Tetragonal Ti3NbMoAl3 from first principles

The starting structure is that of TaNbAl6 (P4/mmm), with Ta replaced by Mo and half of the Al replaced by Ti in one ordered arrangement.

Structure relaxed by r2SCAN in our DFT code. Relaxed separately: the hybrid HSE06 (our DFT code), the machine-learned potential SevenNet-l3i5 and the hybrid HSE12s (our DFT code).

Computing times, on virtual CPUs of a shared AMD EPYC server
Method | k-points | One run
r2SCAN (our DFT code) | 10×10×5 | 78 s on 1 CPU
r2SCAN (VASP) | 10×10×5 | not given
rMS-RPBEl (VASP) | 10×10×5 | not given
r2SCAN (our DFT code, second run) | 10×10×5 | 48 s on 1 CPU
HSE12s (our DFT code) | 8×8×4 | 89 s on 4 CPUs
HSE06 (our DFT code) | 8×8×4 | 74 s on 4 CPUs
SevenNet-l3i5 | n/a | under 1 s on 1 CPU
One run is the wall time to compute the 8-atom cell from scratch, at fixed geometry with those k-points, plus any analysis of its bands, orbitals and charges, which differs between methods.

HSE06 tends to make a metal's bands too wide and its moments too large, so a GGA is often nearer to measurement. HSE12s tends to make a metal's bands too wide and its moments too large, so a GGA is often nearer to measurement. HSE12s is a refit of the screened hybrid HSE06, with more exact exchange of half the range. The density of states is a broadened average over interpolated bands, and can be 20% or more from the value at the Fermi level itself.

{"space_group": "P4mm (No. 99)", "abc_angstrom": [3.86, 3.86, 8.71], "angles": [90, 90, 90], "sites": [["Al", "1b", 0.5, 0.5, 0.9933], ["Al", "2c", 0, 0.5, 0.2544], ["Ti", "1a", 0, 0, 0.4861], ["Ti", "2c", 0, 0.5, 0.7466], ["Nb", "1a", 0, 0, 0.0207], ["Mo", "1b", 0.5, 0.5, 0.498]]}

Formation energy (eV/atom): r2SCAN gives −0.249, HSE06 gives −0.247, SevenNet-l3i5 gives −0.312
Volume per atom (Å³): r2SCAN gives 16.22, HSE06 gives 16.13, SevenNet-l3i5 gives 16.42, HSE12s gives 16.10
Bulk modulus (GPa): SevenNet-l3i5 gives 134
Density of states at E_F (states/eV per atom): r2SCAN gives 1.04, HSE06 gives 0.64, HSE12s gives 0.70

It has no band gap in r2SCAN, and the states at the Fermi level are mainly Ti d. It has none in HSE12s or HSE06 either.

At 0 K, SevenNet-l3i5 finds no imaginary vibration in a supercell of 32 atoms.